Crystal record: MnFe2Ni3 (Pmma)

The starting structure is that of NiFe (P4/mmm), with 1/3 of the Fe replaced by Mn in one ordered arrangement.

Structure relaxed by PBE in the program VASP. Relaxed separately: the machine-learned potential PET-OMat-S.

Computing times, on virtual CPUs of a shared server
Method | k-points | One run
PBE (VASP) | 7×13×3 | 4.6 min on 8 CPUs
PET-OMat-S | n/a | under 1 s on 1 CPU
One run is the wall time to compute the 12-atom cell from scratch, at fixed geometry with those k-points, plus any analysis of its bands, orbitals and charges, which differs between methods.

The density of states is a broadened average over interpolated bands, and can be 20% or more from the value at the Fermi level itself. The formation energy's elemental references include antiferromagnetic fcc Mn. The spins were started parallel, and another order may lie lower.

The crystal is orthorhombic (Pmma). Its primitive cell in JSON:
{"lattice_angstrom": [[0.0, 0.0, -5.0566], [0.0, 2.5229, 0.0], [10.7212, 0.0, 0.0]], "species": ["Mn", "Mn", "Fe", "Fe", "Fe", "Fe", "Ni", "Ni", "Ni", "Ni", "Ni", "Ni"], "fractional": [[0.75, 0.0, 0.6672], [0.25, 0.0, 0.3328], [0.75, 0.0, 0.999], [0.75, 0.0, 0.3334], [0.25, 0.0, 0.001], [0.25, 0.0, 0.6666], [0.9982, 0.5, 0.1658], [0.0, 0.5, 0.5], [0.0018, 0.5, 0.8342], [0.5018, 0.5, 0.1658], [0.5, 0.5, 0.5], [0.4982, 0.5, 0.8342]]}

At 0 K, PET-OMat-S finds no imaginary vibration at the zone centre.

Property | PBE | PET-OMat-S
Formation energy (eV/atom) | −0.025 | −0.035
Spin moment per atom (μB) | 1.59 | n/a
Volume per atom (Å³) | 11.40 | 11.33
Bulk modulus (GPa) | n/a | 109
Density of states within 0.4 eV of E_F (states/eV per atom) | 1.03 | n/a

It has no band gap in PBE, and the states at the Fermi level are mainly Fe d, Ni d and Mn d.